Relaxed structures from a DFT study of Sn on Ta's site in LiTaO3 (R3c)

They can include metastable forms and reference structures, such as a clean host or a free molecule. Learned potentials proposed many of the starting structures, and made any amorphous part.

A periodic cell (Li16O48SnTa15, charge -1), relaxed in r2SCAN:
80
Lattice="5.1374 -8.8982 0 -5.1374 -8.8982 0 -5.1374 -2.9661 -9.201" pbc="T T T"
Li -5.138 -11.842 -9.194
Li -7.678 -7.41 -9.168
Li -2.577 -7.426 -9.181
Li -0.003 -11.85 -9.134
Ta -5.137 -14.828 -8.48
Ta -7.706 -10.374 -8.477
Ta -2.571 -10.38 -8.478
Ta -5.13 -5.927 -8.481
O -4.219 -19.438 -7.544
O -4.137 -16.154 -7.517
O -6.782 -15.028 -7.516
O -1.646 -15.041 -7.524
O -4.483 -13.298 -7.52
O -6.702 -11.696 -7.516
O -1.593 -11.727 -7.549
O -4.221 -10.58 -7.519
O -7.05 -8.841 -7.523
O -1.923 -8.843 -7.529
O -4.131 -7.261 -7.519
O -4.451 -4.417 -7.543
Li -2.53 -13.354 -6.858
Li -5.136 -8.893 -6.88
Li -0.012 -8.901 -6.862
Li -2.564 -4.431 -6.837
Ta -2.576 -16.311 -6.175
Ta -5.131 -11.871 -6.18
Sn 0.002 -11.859 -6.209
Ta -2.564 -7.409 -6.175
O -3.561 -17.642 -5.216
O -3.235 -14.796 -5.22
O -1.039 -13.269 -5.209
O -6.119 -13.196 -5.22
O -3.492 -12.053 -5.206
O -5.775 -10.33 -5.218
O -0.7 -10.269 -5.192
O -3.57 -8.733 -5.215
O -6.06 -7.617 -5.213
O -0.923 -7.597 -5.216
O -3.221 -5.884 -5.222
O -3.409 -3.159 -5.192
Li -0.003 -14.815 -4.609
Li -2.563 -10.371 -4.575
Li -2.564 -1.484 -4.587
Li 0.004 -5.925 -4.53
Ta -2.521 -13.343 -3.902
Ta -5.138 -8.896 -3.883
Ta -0.018 -8.934 -3.904
Ta -2.589 -4.406 -3.9
O -1.645 -17.999 -2.917
O -1.573 -14.677 -2.892
O -4.206 -13.559 -2.932
O 0.923 -13.548 -2.908
O -1.917 -11.814 -2.909
O -4.133 -10.218 -2.916
O 1.005 -10.223 -2.907
O -1.652 -9.088 -2.892
O -4.487 -7.369 -2.917
O 0.64 -7.377 -2.93
O -1.566 -5.763 -2.933
O -1.901 -2.918 -2.896
Li 0.002 -11.861 -2.259
Li -2.548 -7.386 -2.263
Li 2.545 -7.406 -2.251
Li 0.021 -2.987 -2.269
Ta 0.001 -14.836 -1.583
Ta -2.568 -10.371 -1.581
Ta 2.574 -10.381 -1.581
Ta -0.001 -5.932 -1.62
O -1 -16.155 -0.619
O -0.641 -13.296 -0.616
O -3.566 -11.71 -0.625
O 1.568 -11.703 -0.614
O -0.921 -10.582 -0.609
O -3.217 -8.851 -0.614
O 1.92 -8.848 -0.627
O -1.011 -7.249 -0.631
O -3.485 -6.13 -0.624
O 1.645 -6.149 -0.629
O -0.632 -4.401 -0.629
O -0.921 -1.684 -0.612

A periodic cell (Li16O48SnTa15, charge +1), relaxed in r2SCAN:
80
Lattice="5.1374 -8.8982 0 -5.1374 -8.8982 0 -5.1374 -2.9661 -9.201" pbc="T T T"
Li -2.644 -16.317 -9.155
Li -5.098 -11.904 -9.144
Li -2.556 -7.416 -9.13
Ta -5.219 -6.128 -8.581
Ta -5.156 -14.826 -8.471
Ta -7.681 -10.387 -8.469
Ta -2.567 -10.344 -8.485
O -4.23 -19.371 -7.58
O -1.721 -15.128 -7.599
O -1.523 -11.646 -7.56
O -4.155 -16.136 -7.494
O -6.801 -15.017 -7.513
O -4.473 -13.285 -7.539
O -6.7 -11.708 -7.482
O -4.206 -10.58 -7.516
O -7.055 -8.874 -7.498
O -1.904 -8.814 -7.545
O -4.149 -7.308 -7.517
O -4.706 -4.645 -7.163
Li -2.469 -13.342 -6.969
Li -5.161 -17.671 -6.879
Li -5.132 -8.925 -6.817
Li -2.51 -4.461 -6.715
Ta -2.568 -16.319 -6.175
Ta -5.09 -11.877 -6.19
Sn 0.065 -11.626 -6.207
Ta -2.574 -7.419 -6.169
O -0.504 -13.57 -5.928
O -3.373 -12.11 -5.257
O -3.598 -17.635 -5.219
O -3.135 -14.739 -5.204
O -6.083 -13.181 -5.205
O -5.719 -10.355 -5.204
O -3.566 -8.732 -5.201
O -6.065 -7.655 -5.218
O -0.92 -7.618 -5.217
O -3.147 -5.879 -5.203
O -3.379 -3.113 -5.201
O -0.783 -10.265 -5.09
Li -5.051 -6.017 -4.575
Li -0.07 -5.971 -4.626
Li -7.66 -10.355 -4.538
Li -2.614 -10.38 -4.531
Ta -5.137 -8.901 -3.872
Ta -0.024 -8.908 -3.871
Ta -2.574 -4.38 -3.885
Ta -2.739 -13.335 -3.788
O -1.53 -14.59 -3.015
O -1.632 -18.009 -2.903
O 0.922 -13.514 -2.936
O -1.933 -11.821 -2.928
O -4.117 -10.219 -2.905
O 1.008 -10.189 -2.891
O -4.5 -7.342 -2.945
O 0.673 -7.316 -2.946
O -1.555 -5.757 -2.923
O -1.896 -2.899 -2.88
O -4.287 -13.459 -2.83
O -1.643 -9.055 -2.83
Li -2.518 -16.299 -2.271
Li -2.616 -7.37 -2.306
Li -0.05 -2.866 -2.262
Li -0.009 -11.839 -2.237
Ta 0.019 -14.794 -1.603
Ta -2.569 -10.353 -1.559
Ta 2.557 -10.38 -1.554
Ta -0.046 -6.04 -1.599
O -1.053 -16.101 -0.702
O -0.639 -13.282 -0.622
O 1.549 -11.699 -0.616
O -0.929 -10.585 -0.61
O -3.257 -8.879 -0.56
O 1.935 -8.835 -0.61
O -1.005 -7.328 -0.613
O -3.481 -6.152 -0.648
O 1.61 -6.109 -0.628
O -0.722 -4.477 -0.614
O -0.92 -1.699 -0.572
O -3.602 -11.662 -0.527
Li -0.087 -17.712 -0.073

A periodic cell (Li16O48SnTa15, charge +3), relaxed in r2SCAN:
80
Lattice="5.1374 -8.8982 0 -5.1374 -8.8982 0 -5.1374 -2.9661 -9.201" pbc="T T T"
Li -2.71 -16.395 -9.145
Li -5.213 -11.852 -9.128
Ta -5.277 -6.201 -8.706
Ta -2.614 -10.43 -8.563
Ta -5.076 -14.827 -8.524
Ta -7.727 -10.371 -8.458
O -1.605 -11.823 -7.672
O -4.083 -16.145 -7.56
O -6.745 -15.142 -7.559
O -4.127 -7.226 -7.553
O -4.242 -19.586 -7.483
O -1.594 -14.995 -7.48
O -4.558 -13.306 -7.48
O -6.646 -11.636 -7.531
O -4.186 -10.568 -7.49
O -1.837 -8.956 -7.5
O -7.093 -8.834 -7.511
Li -7.109 -13.38 -7.129
Li -4.995 -17.774 -6.941
Li -2.599 -13.404 -6.869
Li -5.179 -8.877 -6.845
Ta -2.481 -7.584 -6.345
O -3.641 -4.745 -6.293
Ta -2.579 -16.277 -6.165
Ta -5.119 -11.795 -6.151
Sn -0.287 -11.704 -6.188
O -3.59 -3.531 -5.456
O -3.633 -17.616 -5.253
O -3.394 -5.815 -5.325
O -3.262 -14.768 -5.216
O -6.21 -13.158 -5.246
O -1.096 -13.22 -5.222
O -3.516 -12.019 -5.163
O -5.789 -10.295 -5.194
O -3.594 -8.678 -5.239
O -6.096 -7.611 -5.184
O -0.986 -7.541 -5.169
O -0.853 -10.189 -5.125
Li -5.149 -14.783 -4.724
Li -2.483 -19.011 -4.48
Li -0.154 -14.795 -4.54
Li -2.667 -10.334 -4.456
Ta -2.579 -13.325 -3.879
Ta -0.045 -8.917 -3.896
Ta -5.102 -8.833 -3.88
Ta -2.469 -4.451 -3.764
O 1.044 -10.241 -2.991
O -1.62 -18.006 -2.896
O -1.558 -14.65 -2.937
O -4.257 -13.555 -2.888
O 0.968 -13.515 -2.922
O -4.099 -10.16 -2.925
O 0.713 -7.393 -2.901
O -4.465 -7.309 -2.937
O -1.582 -5.845 -2.94
O -1.876 -2.899 -2.931
O -1.978 -11.816 -2.85
O -1.618 -9.062 -2.811
Li -5.059 -11.796 -2.515
Li -2.474 -16.298 -2.38
Li -0.019 -11.858 -2.303
Li -2.594 -7.421 -2.181
Ta 0.069 -6.076 -1.663
Ta -0.01 -14.802 -1.601
Ta 2.566 -10.345 -1.585
Ta -2.563 -10.34 -1.549
O -1.061 -16.128 -0.68
O -0.633 -13.265 -0.658
O 1.583 -11.7 -0.642
O -0.944 -10.568 -0.56
O -3.253 -8.842 -0.575
O 1.853 -8.846 -0.644
O -1.032 -7.245 -0.624
O -3.539 -6.161 -0.585
O 1.624 -6.091 -0.568
O -0.799 -4.508 -0.649
O -0.94 -1.692 -0.567
O -3.636 -11.622 -0.525
Li -0.05 -17.713 -0.152
Li -2.535 -13.252 -0.108

A periodic cell (Li16O48SnTa15, atomic moments summing to 0.9 μB), relaxed in r2SCAN:
80
Lattice="5.1374 -8.8982 0 -5.1374 -8.8982 0 -5.1374 -2.9661 -9.201" pbc="T T T"
Li -5.136 -11.855 -9.2
Li -0.005 -11.868 -9.151
Li -7.686 -7.409 -9.18
Li -2.575 -7.421 -9.18
Ta -5.139 -14.829 -8.486
Ta -7.708 -10.374 -8.488
Ta -2.571 -10.378 -8.478
Ta -5.129 -5.928 -8.482
O -1.606 -11.736 -7.551
O -4.221 -19.431 -7.541
O -4.132 -16.147 -7.517
O -6.78 -15.034 -7.515
O -1.641 -15.04 -7.522
O -4.495 -13.291 -7.524
O -6.71 -11.698 -7.514
O -4.222 -10.575 -7.515
O -7.051 -8.845 -7.526
O -1.92 -8.848 -7.524
O -4.126 -7.259 -7.522
O -4.451 -4.411 -7.543
Li -2.568 -13.361 -6.894
Li -5.135 -8.884 -6.878
Li -0.011 -8.882 -6.873
Li -2.571 -4.452 -6.862
Ta -2.566 -16.321 -6.187
Ta -5.141 -11.852 -6.2
Sn -0.015 -11.851 -6.242
Ta -2.57 -7.411 -6.176
O -3.566 -17.638 -5.218
O -3.218 -14.786 -5.224
O -1.033 -13.265 -5.202
O -6.146 -13.179 -5.226
O -3.508 -12.069 -5.201
O -5.781 -10.328 -5.222
O -0.702 -10.279 -5.188
O -3.571 -8.733 -5.216
O -6.06 -7.622 -5.217
O -0.922 -7.599 -5.219
O -3.214 -5.877 -5.218
O -3.429 -3.153 -5.186
Li -2.572 -10.374 -4.569
Li 2.569 -10.369 -4.581
Li -5.134 -5.942 -4.584
Li 0 -5.934 -4.547
Ta -2.538 -13.344 -3.883
Ta -5.139 -8.895 -3.885
Ta -0.026 -8.932 -3.907
Ta -2.577 -4.427 -3.876
O -1.645 -18 -2.916
O -1.566 -14.672 -2.895
O -4.208 -13.563 -2.925
O 0.93 -13.543 -2.907
O -1.916 -11.811 -2.916
O -4.131 -10.215 -2.921
O 1.005 -10.216 -2.911
O -1.653 -9.087 -2.891
O -4.493 -7.357 -2.926
O 0.639 -7.367 -2.934
O -1.554 -5.773 -2.931
O -1.904 -2.92 -2.899
Li 0.001 -11.852 -2.271
Li -2.559 -7.393 -2.272
Li 2.547 -7.415 -2.262
Li 0.014 -2.978 -2.259
Ta 0 -14.839 -1.572
Ta -2.574 -10.371 -1.583
Ta 2.572 -10.379 -1.579
Ta 0.006 -5.934 -1.596
O -0.995 -16.158 -0.613
O -0.641 -13.3 -0.616
O -3.575 -11.708 -0.633
O 1.563 -11.697 -0.616
O -0.93 -10.585 -0.609
O -3.22 -8.847 -0.615
O 1.922 -8.84 -0.632
O -1.004 -7.256 -0.625
O -3.477 -6.128 -0.631
O 1.653 -6.144 -0.627
O -0.636 -4.404 -0.627
O -0.924 -1.688 -0.612

A periodic cell (Li16O48SnTa15, charge +2, atomic moments summing to 0.9 μB), relaxed in r2SCAN:
80
Lattice="5.1374 -8.8982 0 -5.1374 -8.8982 0 -5.1374 -2.9661 -9.201" pbc="T T T"
Li -2.691 -16.329 -9.145
Li -5.101 -11.915 -9.136
Li -2.549 -7.419 -9.131
Ta -5.239 -6.207 -8.65
Ta -5.17 -14.823 -8.474
Ta -7.66 -10.375 -8.483
Ta -2.557 -10.356 -8.474
O -4.225 -19.289 -7.6
O -1.688 -15.082 -7.566
O -4.13 -16.11 -7.496
O -6.8 -15.03 -7.505
O -4.505 -13.275 -7.536
O -6.701 -11.684 -7.472
O -1.5 -11.682 -7.507
O -4.188 -10.585 -7.494
O -7.04 -8.848 -7.512
O -1.904 -8.829 -7.528
O -4.153 -7.294 -7.519
O -4.627 -4.605 -7.233
Li -2.589 -13.356 -7.051
Li -5.151 -17.61 -6.918
Li -5.133 -8.924 -6.802
Li -7.552 -13.351 -6.711
Ta -2.565 -16.324 -6.169
Ta -5.096 -11.867 -6.177
Sn 0.089 -11.513 -6.23
Ta -2.577 -7.427 -6.165
O -0.257 -13.633 -6.068
O -3.606 -17.632 -5.222
O -3.096 -14.716 -5.214
O -6.102 -13.176 -5.205
O -3.388 -12.115 -5.236
O -5.735 -10.353 -5.192
O -3.575 -8.733 -5.198
O -6.064 -7.657 -5.207
O -0.926 -7.616 -5.206
O -3.168 -5.881 -5.205
O -3.417 -3.129 -5.218
O -0.813 -10.273 -5.049
Li -0.067 -5.962 -4.654
Li -2.641 -10.392 -4.514
Li 2.605 -10.361 -4.525
Li -5.045 -6.109 -4.492
Ta -5.144 -8.911 -3.863
Ta -0.043 -8.918 -3.864
Ta -2.577 -4.405 -3.877
Ta -2.758 -13.338 -3.76
O -1.533 -14.596 -3.006
O 0.693 -7.327 -2.951
O -1.632 -18.018 -2.886
O 0.908 -13.524 -2.941
O -1.942 -11.827 -2.913
O -4.113 -10.219 -2.899
O 1.01 -10.185 -2.881
O -4.51 -7.35 -2.935
O -1.563 -5.772 -2.927
O -1.912 -2.908 -2.885
O -4.309 -13.471 -2.816
O -1.646 -9.052 -2.809
Li -2.5 -16.313 -2.277
Li -5.188 -11.759 -2.32
Li -0.02 -11.843 -2.252
Li -2.627 -7.373 -2.317
Ta 0.012 -14.799 -1.591
Ta 2.551 -10.388 -1.552
Ta -0.017 -6.088 -1.629
Ta -2.579 -10.358 -1.544
O -1.053 -16.109 -0.68
O -3.475 -6.154 -0.66
O -0.642 -13.289 -0.611
O 1.545 -11.702 -0.61
O -0.932 -10.589 -0.605
O 1.951 -8.851 -0.576
O -0.998 -7.34 -0.62
O 1.601 -6.127 -0.599
O -0.769 -4.521 -0.635
O -0.917 -1.722 -0.56
O -3.613 -11.69 -0.543
O -3.261 -8.893 -0.528
Li -0.079 -17.741 -0.14

A periodic cell (Li16O48SnTa15, charge +3), relaxed in r2SCAN:
80
Lattice="5.1374 -8.8982 0 -5.1374 -8.8982 0 -5.1374 -2.9661 -9.201" pbc="T T T"
Li -2.615 -7.424 -9.189
Li -2.548 -16.267 -9.115
Ta -5.19 -14.851 -8.488
Ta -7.693 -10.36 -8.463
Ta -2.618 -10.407 -8.47
Ta -5.158 -5.952 -8.445
O -4.265 -19.28 -7.615
O -6.827 -15.059 -7.545
O -1.672 -15.029 -7.491
O -4.564 -13.266 -7.55
O -1.649 -11.733 -7.469
O -4.283 -10.54 -7.519
O -1.939 -8.872 -7.545
O -7.074 -8.825 -7.503
O -4.167 -7.259 -7.47
O -4.551 -4.396 -7.466
O -4.153 -16.085 -7.45
O -6.804 -11.713 -7.434
Li -2.671 -13.389 -7.112
Li -2.662 -4.534 -6.968
Li -5.154 -17.672 -6.854
Li -5.171 -8.835 -6.82
Ta -5.18 -11.806 -6.278
Sn 0.084 -11.682 -6.345
Ta -2.576 -16.318 -6.158
Ta -2.554 -7.474 -6.213
O -3.463 -11.988 -5.262
O -0.918 -7.661 -5.253
O -3.601 -17.599 -5.188
O -3.057 -14.663 -5.178
O -6.017 -13.217 -5.177
O -5.799 -10.365 -5.179
O -3.618 -8.675 -5.166
O -6.093 -7.699 -5.204
O -3.118 -5.876 -5.248
O -3.475 -3.187 -5.186
O -0.724 -10.353 -5.126
Li -4.782 -6.462 -4.769
Li 0.032 -6.076 -4.651
Li 2.504 -10.366 -4.514
Li -2.577 -10.288 -4.541
Ta -2.414 -4.408 -4.052
O -0.375 -13.808 -3.978
Ta -2.891 -13.152 -3.887
Ta -0.06 -8.939 -3.88
Ta -5.207 -8.962 -3.834
O -1.391 -14.432 -3.109
O 0.701 -13.447 -3.02
O 0.562 -7.31 -2.957
O -1.693 -18.018 -2.874
O -4.362 -13.449 -2.876
O -1.978 -11.806 -2.92
O -4.178 -10.241 -2.875
O 0.978 -10.186 -2.869
O -1.699 -9.095 -2.891
O -4.566 -7.327 -2.928
O -1.669 -5.738 -2.859
O -1.983 -2.937 -2.898
Li -2.618 -7.415 -2.401
Li -0.1 -11.732 -2.221
Li 2.346 -7.62 -2.181
Li -0.106 -2.916 -2.109
Ta 2.524 -10.44 -1.556
Ta -2.616 -10.355 -1.544
Ta -0.088 -5.979 -1.548
Ta 0.031 -14.93 -1.449
O 1.635 -6.172 -0.682
O -1.038 -16.206 -0.632
O -0.663 -13.364 -0.601
O 1.519 -11.754 -0.615
O -3.602 -11.684 -0.571
O -0.951 -10.612 -0.632
O 1.905 -8.87 -0.593
O -3.25 -8.826 -0.582
O -1.013 -7.304 -0.573
O -3.445 -6.078 -0.636
O -0.654 -4.426 -0.568
O -0.959 -1.728 -0.603
Li -0.002 -8.967 -0.109
Li -0.029 -0.085 -0.054

A periodic cell (Li38O114SnTa37, charge -1), relaxed in r2SCAN:
190
Lattice="7.706 10.3812 4.6005 12.8434 -1.483 -4.6005 -5.1374 11.8642 -4.6005" pbc="T T T"
Li 7.703 10.388 -9.145
O 8.388 8.927 -7.542
O 6.109 10.519 -7.546
O 8.624 11.7 -7.544
Li 5.162 8.887 -6.85
Li 7.694 13.343 -6.855
Li 10.277 8.911 -6.84
Ta 10.273 5.936 -6.178
Ta 2.576 10.379 -6.177
Sn 7.706 10.382 -6.21
Ta 10.273 14.825 -6.177
O 12.202 3.014 -5.225
O 9.272 4.607 -5.223
O 6.778 5.724 -5.226
O 11.924 5.724 -5.225
O 4.472 7.449 -5.217
O 9.63 7.452 -5.212
O 6.663 8.984 -5.198
O 11.865 9.045 -5.217
O 1.565 9.06 -5.223
O -0.922 10.175 -5.223
O 4.207 10.185 -5.206
O 9.436 10.178 -5.194
O 1.924 11.916 -5.226
O 12.206 11.907 -5.227
O 7.017 11.98 -5.192
O 4.139 13.515 -5.225
O 9.284 13.511 -5.209
O 6.786 14.65 -5.217
O 11.927 14.624 -5.225
O 9.635 16.364 -5.225
O 11.843 17.958 -5.222
Li 10.277 2.965 -4.565
Li 2.568 7.419 -4.559
Li 7.698 7.424 -4.592
Li 12.843 7.41 -4.559
Li 0.001 11.863 -4.566
Li 5.148 11.87 -4.575
Li 10.276 11.855 -4.579
Li 7.712 16.313 -4.559
Li 12.846 16.314 -4.564
Ta 10.276 -0.006 -3.871
Ta 7.705 4.454 -3.881
Ta 12.854 4.451 -3.885
Ta -0.004 8.887 -3.884
Ta 5.182 8.901 -3.902
Ta 10.25 8.936 -3.9
Ta -2.574 13.348 -3.871
Ta 2.573 13.345 -3.882
Ta 7.686 13.307 -3.902
Ta 12.84 13.344 -3.882
Ta 10.269 17.805 -3.883
Ta 15.417 17.802 -3.872
O 8.619 -0.2 -2.925
O 5.787 1.533 -2.921
O 10.916 1.534 -2.927
O 3.573 3.125 -2.921
O 8.707 3.13 -2.924
O 13.849 3.124 -2.921
O 6.058 4.246 -2.924
O 11.199 4.246 -2.928
O 3.216 5.973 -2.918
O 8.352 5.981 -2.921
O 13.494 5.981 -2.925
O 1 7.572 -2.923
O 6.132 7.565 -2.897
O 11.287 7.585 -2.927
O -1.651 8.692 -2.921
O 3.494 8.68 -2.929
O 8.632 8.694 -2.905
O 13.771 8.698 -2.918
O 0.646 10.427 -2.93
O 5.783 10.425 -2.906
O 10.935 10.429 -2.899
O 16.058 10.431 -2.924
O -1.562 12.027 -2.923
O 3.573 12.024 -2.919
O 8.707 12.028 -2.904
O 13.844 12.023 -2.923
O 0.925 13.141 -2.926
O 11.196 13.142 -2.921
O 16.33 13.145 -2.921
O 6.053 13.155 -2.899
O -1.914 14.884 -2.926
O 3.216 14.878 -2.925
O 8.339 14.883 -2.93
O 13.487 14.875 -2.926
O 1.002 16.469 -2.919
O 6.133 16.477 -2.916
O 11.274 16.474 -2.926
O 16.415 16.463 -2.924
O 3.488 17.59 -2.924
O 8.625 17.596 -2.924
O 13.765 17.584 -2.926
O 10.923 19.331 -2.921
Li 7.709 1.487 -2.264
Li 0.002 5.931 -2.265
Li 5.137 5.928 -2.258
Li 10.28 5.944 -2.276
Li 15.412 5.933 -2.264
Li 2.577 10.37 -2.276
Li 7.706 10.381 -2.264
Li 12.848 10.382 -2.257
Li 0.003 14.825 -2.264
Li 5.135 14.832 -2.258
Li 10.262 14.827 -2.276
Li 15.407 14.83 -2.264
Li 7.705 19.278 -2.264
Ta 0.003 2.963 -1.577
Ta 5.138 2.964 -1.579
Ta 10.283 2.973 -1.58
Ta 2.585 7.431 -1.595
Ta 7.705 7.413 -1.581
Ta 12.822 7.419 -1.595
Ta 17.982 7.417 -1.576
Ta 0.004 11.852 -1.58
Ta 5.139 11.866 -1.58
Ta 10.278 11.863 -1.58
Ta 15.414 11.864 -1.579
Ta 2.568 16.313 -1.578
Ta 7.714 16.291 -1.595
Ta 12.832 16.316 -1.579
Ta 5.135 20.761 -1.577
O 1.928 0.05 -0.624
O 4.139 1.642 -0.625
O 1.656 2.764 -0.628
O 6.788 2.763 -0.621
O 4.496 4.5 -0.624
O 9.627 4.503 -0.628
O 1.568 6.099 -0.626
O 6.71 6.088 -0.612
O 11.841 6.09 -0.621
O 4.22 7.208 -0.618
O 9.355 7.209 -0.618
O 14.487 7.207 -0.626
O 1.925 8.95 -0.624
O 7.065 8.945 -0.617
O 12.2 8.95 -0.619
O 17.33 8.952 -0.629
O 4.137 10.541 -0.617
O 9.275 10.542 -0.615
O 14.409 10.542 -0.622
O 19.544 10.543 -0.624
O 1.657 11.66 -0.627
O 6.785 11.659 -0.617
O 11.925 11.666 -0.613
O 17.06 11.661 -0.625
O 4.488 13.393 -0.614
O 9.632 13.396 -0.619
O 14.767 13.396 -0.622
O 1.569 14.987 -0.62
O 6.703 14.988 -0.616
O 11.84 14.982 -0.625
O 4.219 16.105 -0.623
O 9.358 16.107 -0.622
O 1.924 17.843 -0.626
O 7.068 17.842 -0.627
O 4.136 19.43 -0.627
O 1.648 20.552 -0.624
Li 7.709 4.447 0.038
Li 2.572 4.454 0.033
Li 5.14 8.897 0.035
Li 10.276 8.898 0.035
Li 15.407 8.897 0.033
Li 2.569 13.346 0.038
Li 7.707 13.346 0.035
Li 12.846 13.348 0.038
Li 5.143 17.79 0.033
Ta 5.138 5.932 0.722
Ta 10.275 5.933 0.719
Ta 2.569 10.38 0.719
Ta 7.706 10.381 0.72
Ta 12.842 10.381 0.723
Ta 5.137 14.829 0.722
Ta 10.274 14.83 0.719
O 3.491 5.728 1.68
O 5.784 7.465 1.678
O 10.92 7.468 1.674
O 3.575 9.056 1.677
O 8.706 9.057 1.682
O 13.845 9.059 1.681
O 6.059 10.178 1.68
O 11.194 10.177 1.679
O 8.354 11.911 1.679
O 6.14 13.506 1.68
O 8.623 14.622 1.675
O 5.784 16.361 1.679
Li 7.705 7.411 2.339
Li 5.136 11.865 2.339
Li 10.277 11.864 2.339

A periodic cell (Li38O114SnTa37, charge +1), relaxed in r2SCAN:
190
Lattice="7.706 10.3812 4.6005 12.8434 -1.483 -4.6005 -5.1374 11.8642 -4.6005" pbc="T T T"
O 8.638 11.776 -7.6
O 6.185 10.582 -7.549
O 8.15 8.702 -7.174
Li 5.23 8.893 -6.977
Li 7.687 13.46 -6.883
Li 10.319 8.878 -6.733
Ta 10.278 5.92 -6.18
Ta 2.599 10.345 -6.21
Sn 7.783 10.635 -6.215
Ta 10.269 14.823 -6.17
O 7.232 8.675 -5.938
O 4.321 10.132 -5.266
O 12.195 3.011 -5.207
O 9.273 4.602 -5.215
O 6.785 5.706 -5.24
O 11.935 5.701 -5.234
O 9.694 7.442 -5.199
O 4.573 7.511 -5.222
O 1.605 9.06 -5.198
O 11.857 9.053 -5.218
O -0.917 10.171 -5.221
O 9.464 10.236 -5.204
O 1.962 11.886 -5.22
O 12.2 11.912 -5.221
O 4.135 13.507 -5.217
O 9.256 13.505 -5.221
O 11.916 14.614 -5.213
O 6.777 14.675 -5.201
O 9.631 16.359 -5.214
O 11.83 17.954 -5.222
O 6.941 12.02 -5.139
Li 10.27 2.961 -4.557
Li 7.793 7.323 -4.582
Li 2.53 7.372 -4.585
Li 0.019 11.842 -4.574
Li 7.7 16.333 -4.555
Li 12.772 16.289 -4.57
Li 12.812 7.416 -4.539
Li 5.121 11.864 -4.548
Li 10.299 11.887 -4.533
Ta 15.337 17.596 -3.994
Ta 10.289 0.025 -3.87
Ta 7.711 4.439 -3.879
Ta 12.809 4.452 -3.852
Ta -0.003 8.895 -3.871
Ta 10.256 8.958 -3.885
Ta 2.554 13.302 -3.907
Ta 12.84 13.332 -3.87
Ta -2.511 13.365 -3.906
Ta 7.689 13.354 -3.856
Ta 10.252 17.79 -3.881
Ta 4.955 8.903 -3.796
O 6.148 7.635 -3.007
O 5.796 10.416 -2.975
O 1.01 16.462 -2.96
O 13.69 17.504 -3.025
O 8.645 -0.205 -2.907
O 5.79 1.534 -2.913
O 10.919 1.565 -2.922
O 3.576 3.145 -2.92
O 8.699 3.129 -2.909
O 13.844 3.137 -2.91
O 6.054 4.25 -2.921
O 11.171 4.261 -2.908
O 3.207 6.028 -2.937
O 8.336 5.998 -2.944
O 13.473 5.982 -2.916
O 0.992 7.575 -2.896
O 11.281 7.61 -2.912
O -1.655 8.689 -2.92
O 8.604 8.717 -2.95
O 13.772 8.701 -2.9
O 3.402 8.761 -2.865
O 0.637 10.436 -2.925
O 10.939 10.439 -2.877
O 16.061 10.423 -2.913
O -1.579 12.021 -2.919
O 3.577 12.007 -2.932
O 8.709 12.05 -2.894
O 13.848 12.01 -2.921
O 0.92 13.137 -2.931
O 11.196 13.137 -2.912
O 16.326 13.135 -2.921
O 6.057 13.169 -2.865
O -1.904 14.897 -2.931
O 3.236 14.852 -2.932
O 8.348 14.916 -2.919
O 13.483 14.853 -2.905
O 16.401 16.411 -2.935
O 6.123 16.488 -2.911
O 11.243 16.473 -2.897
O 3.469 17.595 -2.919
O 8.61 17.615 -2.918
O 10.939 19.326 -2.931
Li 7.713 1.479 -2.273
Li -0.027 5.925 -2.264
Li 15.401 5.938 -2.251
Li 5.137 5.951 -2.279
Li 10.26 5.967 -2.275
Li 7.696 10.395 -2.257
Li -0.007 14.832 -2.262
Li 5.162 14.83 -2.251
Li 10.26 14.83 -2.261
Li 7.688 19.285 -2.259
Li 2.513 10.434 -2.188
Li 12.847 10.381 -2.245
Li 15.404 14.793 -2.236
Ta 0.012 2.984 -1.58
Ta 5.148 2.987 -1.589
Ta 10.268 2.977 -1.55
Ta 7.699 7.438 -1.597
Ta 12.819 7.428 -1.579
Ta 17.979 7.412 -1.562
Ta -0.004 11.861 -1.571
Ta 5.132 11.868 -1.575
Ta 10.278 11.867 -1.558
Ta 15.414 11.859 -1.574
Ta 2.594 16.215 -1.648
Ta 7.702 16.312 -1.582
Ta 12.85 16.307 -1.591
Ta 5.14 20.782 -1.568
Ta 2.512 7.37 -1.52
O 1.67 2.766 -0.653
O 6.667 6.12 -0.668
O 1.872 17.783 -0.661
O 1.904 0.045 -0.598
O 4.148 1.633 -0.638
O 6.785 2.752 -0.619
O 4.483 4.498 -0.62
O 9.598 4.511 -0.615
O 1.564 6.046 -0.591
O 11.815 6.105 -0.613
O 4.2 7.218 -0.625
O 9.33 7.223 -0.629
O 14.48 7.202 -0.62
O 1.901 8.923 -0.585
O 17.353 8.942 -0.602
O 7.052 8.955 -0.627
O 12.2 8.951 -0.59
O 4.128 10.531 -0.626
O 9.272 10.542 -0.609
O 14.408 10.539 -0.608
O 19.53 10.564 -0.649
O 1.653 11.647 -0.627
O 6.779 11.645 -0.626
O 11.922 11.665 -0.586
O 17.058 11.665 -0.619
O 4.479 13.378 -0.611
O 9.637 13.41 -0.606
O 14.765 13.391 -0.617
O 1.56 14.974 -0.634
O 6.687 14.998 -0.626
O 11.834 15.017 -0.611
O 4.207 16.102 -0.632
O 9.344 16.111 -0.616
O 7.073 17.861 -0.618
O 1.655 20.542 -0.587
O 4.116 19.487 -0.527
Li 7.678 4.468 -0.012
Li 10.27 8.901 0.042
Li 15.418 8.891 0.015
Li 7.7 13.35 0.028
Li 12.84 13.357 0.034
Li 5.16 17.787 0.043
Li 2.568 4.433 0.065
Li 5.133 8.899 0.056
Li 2.562 13.332 0.053
Ta 5.127 5.937 0.721
Ta 10.261 5.934 0.723
Ta 2.57 10.375 0.736
Ta 7.702 10.385 0.727
Ta 12.852 10.386 0.734
Ta 5.133 14.824 0.728
Ta 10.271 14.845 0.726
O 3.491 5.731 1.688
O 5.784 7.46 1.682
O 10.881 7.464 1.704
O 3.58 9.059 1.692
O 8.706 9.061 1.694
O 13.87 9.059 1.703
O 6.066 10.17 1.697
O 11.204 10.175 1.711
O 8.349 11.918 1.673
O 6.147 13.512 1.667
O 8.622 14.647 1.681
O 5.786 16.355 1.671
Li 7.695 7.421 2.253
Li 5.151 11.87 2.343
Li 10.274 11.888 2.313
Li 7.648 10.443 4.524
